Relaxed structures: Ti2MoPd

Films of Ti2MoPd with (110) faces were cut to different thicknesses. Each has the bulk's composition, and bare surfaces. The in-plane lattice was held at the bulk's, and all atoms relaxed.

The (110) surface of Ti2MoPd (Fm-3m), 4.4 Å film, relaxed in r2SCAN:
8
Lattice="4.4306 0 0 0 6.2658 0 0 0 15.1984" pbc="T T F"
Pd 2.215 0 6.518
Ti 0 1.554 6.598
Mo 2.215 3.133 6.617
Ti 0 4.712 6.598
Mo 0 0 8.582
Ti 2.215 1.579 8.6
Ti 2.215 4.687 8.6
Pd 0 3.133 8.68

The (110) surface of Ti2MoPd (Fm-3m), 4.4 Å film, relaxed in PBEsol:
8
Lattice="4.3967 0 0 0 6.2179 0 0 0 15.1984" pbc="T T F"
Pd 2.198 0 6.519
Ti 0 1.547 6.601
Mo 2.198 3.109 6.634
Ti 0 4.671 6.601
Mo 0 0 8.565
Ti 2.198 1.562 8.597
Ti 2.198 4.656 8.597
Pd 0 3.109 8.679

The (110) surface of Ti2MoPd (Fm-3m), 4.4 Å film, relaxed in r2SCAN+SOC:
8
Lattice="4.4305 0 0 0 6.2657 0 0 0 15.1984" pbc="T T F"
Pd 2.215 0 6.52
Ti 0 1.554 6.597
Mo 2.215 3.133 6.616
Ti 0 4.712 6.597
Mo 0 0 8.582
Ti 2.215 1.579 8.601
Ti 2.215 4.687 8.601
Pd 0 3.133 8.678

The (110) surface of Ti2MoPd (Fm-3m), 6.6 Å film, relaxed in r2SCAN:
12
Lattice="4.4306 0 0 0 6.2658 0 0 0 17.3967" pbc="T T F"
Ti 0 1.594 6.539
Ti 0 4.672 6.539
Pd 2.215 0 6.56
Mo 2.215 3.133 6.551
Mo 0 0 8.698
Ti 2.215 1.592 8.698
Pd 0 3.133 8.698
Ti 2.215 4.673 8.698
Pd 2.215 0 10.836
Mo 2.215 3.133 10.846
Ti 0 1.594 10.858
Ti 0 4.672 10.858

The (110) surface of Ti2MoPd (Fm-3m), 6.6 Å film, relaxed in PBEsol:
12
Lattice="4.3967 0 0 0 6.2179 0 0 0 17.3967" pbc="T T F"
Pd 2.198 0 6.573
Ti 0 1.58 6.553
Mo 2.198 3.109 6.569
Ti 0 4.638 6.553
Mo 0 0 8.698
Ti 2.198 1.584 8.698
Pd 0 3.109 8.698
Ti 2.198 4.634 8.698
Pd 2.198 0 10.824
Ti 0 1.58 10.844
Mo 2.198 3.109 10.828
Ti 0 4.638 10.844

The (110) surface of Ti2MoPd (Fm-3m), 6.6 Å film, relaxed in r2SCAN+SOC:
12
Lattice="4.4305 0 0 0 6.2657 0 0 0 17.3967" pbc="T T F"
Ti 0 1.593 6.539
Ti 0 4.672 6.539
Pd 2.215 0 6.561
Mo 2.215 3.133 6.55
Mo 0 0 8.698
Ti 2.215 1.592 8.698
Pd 0 3.133 8.698
Ti 2.215 4.673 8.698
Pd 2.215 0 10.835
Mo 2.215 3.133 10.846
Ti 0 1.593 10.858
Ti 0 4.672 10.858

The (110) surface of Ti2MoPd (Fm-3m), 8.8 Å film, relaxed in r2SCAN:
16
Lattice="4.4306 0 0 0 6.2658 0 0 0 19.5951" pbc="T T F"
Pd 2.215 0 6.533
Ti 0 1.584 6.55
Ti 0 4.681 6.55
Mo 2.215 3.133 6.565
Ti 2.215 1.587 8.646
Ti 2.215 4.679 8.646
Mo 0 0 8.654
Pd 0 3.133 8.735
Pd 2.215 0 10.86
Ti 0 1.546 10.949
Mo 2.215 3.133 10.941
Ti 0 4.72 10.949
Mo 0 0 13.031
Ti 2.215 1.549 13.045
Ti 2.215 4.717 13.045
Pd 0 3.133 13.062

The (110) surface of Ti2MoPd (Fm-3m), 8.8 Å film, relaxed in PBEsol:
16
Lattice="4.3967 0 0 0 6.2179 0 0 0 19.5951" pbc="T T F"
Pd 2.198 0 6.554
Ti 0 1.574 6.573
Mo 2.198 3.109 6.593
Ti 0 4.644 6.573
Mo 0 0 8.664
Ti 2.198 1.576 8.659
Pd 0 3.109 8.744
Ti 2.198 4.642 8.659
Pd 2.198 0 10.851
Ti 0 1.533 10.936
Mo 2.198 3.109 10.931
Ti 0 4.685 10.936
Mo 0 0 13.002
Ti 2.198 1.535 13.022
Pd 0 3.109 13.041
Ti 2.198 4.683 13.022

The (110) surface of Ti2MoPd (Fm-3m), 8.8 Å film, relaxed in r2SCAN+SOC:
16
Lattice="4.4305 0 0 0 6.2657 0 0 0 19.5951" pbc="T T F"
Pd 2.215 0 6.534
Ti 0 1.584 6.549
Ti 0 4.682 6.549
Mo 2.215 3.133 6.564
Ti 2.215 1.587 8.647
Ti 2.215 4.679 8.647
Mo 0 0 8.655
Pd 0 3.133 8.734
Pd 2.215 0 10.861
Ti 0 1.546 10.948
Mo 2.215 3.133 10.94
Ti 0 4.72 10.948
Mo 0 0 13.031
Ti 2.215 1.549 13.046
Ti 2.215 4.717 13.046
Pd 0 3.133 13.061

The (110) surface of Ti2MoPd (Fm-3m), 11.0 Å film, relaxed in r2SCAN:
20
Lattice="4.4306 0 0 0 6.2658 0 0 0 21.7934" pbc="T T F"
Pd 2.215 0 6.531
Ti 0 1.593 6.531
Ti 0 4.673 6.531
Mo 2.215 3.133 6.566
Mo 0 0 8.657
Ti 2.215 1.58 8.664
Pd 0 3.133 8.714
Ti 2.215 4.686 8.664
Pd 2.215 0 10.897
Ti 0 1.551 10.897
Mo 2.215 3.133 10.897
Ti 0 4.715 10.897
Mo 0 0 13.137
Ti 2.215 1.58 13.13
Pd 0 3.133 13.08
Ti 2.215 4.686 13.13
Mo 2.215 3.133 15.227
Pd 2.215 0 15.263
Ti 0 1.593 15.262
Ti 0 4.673 15.262

The (110) surface of Ti2MoPd (Fm-3m), 11.0 Å film, relaxed in PBEsol:
20
Lattice="4.3967 0 0 0 6.2179 0 0 0 21.7934" pbc="T T F"
Pd 2.198 0 6.561
Ti 0 1.58 6.562
Mo 2.198 3.109 6.602
Ti 0 4.638 6.562
Mo 0 0 8.673
Ti 2.198 1.57 8.683
Pd 0 3.109 8.729
Ti 2.198 4.648 8.683
Pd 2.198 0 10.897
Ti 0 1.54 10.897
Mo 2.198 3.109 10.897
Ti 0 4.678 10.897
Mo 0 0 13.12
Ti 2.198 1.57 13.11
Pd 0 3.109 13.064
Ti 2.198 4.648 13.11
Pd 2.198 0 15.233
Ti 0 1.58 15.231
Mo 2.198 3.109 15.192
Ti 0 4.638 15.231

The (110) surface of Ti2MoPd (Fm-3m), 11.0 Å film, relaxed in r2SCAN+SOC:
20
Lattice="4.4305 0 0 0 6.2657 0 0 0 21.7934" pbc="T T F"
Pd 2.215 0 6.532
Ti 0 1.592 6.531
Ti 0 4.674 6.531
Mo 2.215 3.133 6.566
Mo 0 0 8.657
Ti 2.215 1.58 8.664
Pd 0 3.133 8.713
Ti 2.215 4.686 8.664
Pd 2.215 0 10.897
Ti 0 1.551 10.897
Mo 2.215 3.133 10.897
Ti 0 4.715 10.897
Mo 0 0 13.136
Ti 2.215 1.58 13.129
Pd 0 3.133 13.081
Ti 2.215 4.686 13.129
Mo 2.215 3.133 15.228
Pd 2.215 0 15.261
Ti 0 1.592 15.263
Ti 0 4.674 15.263
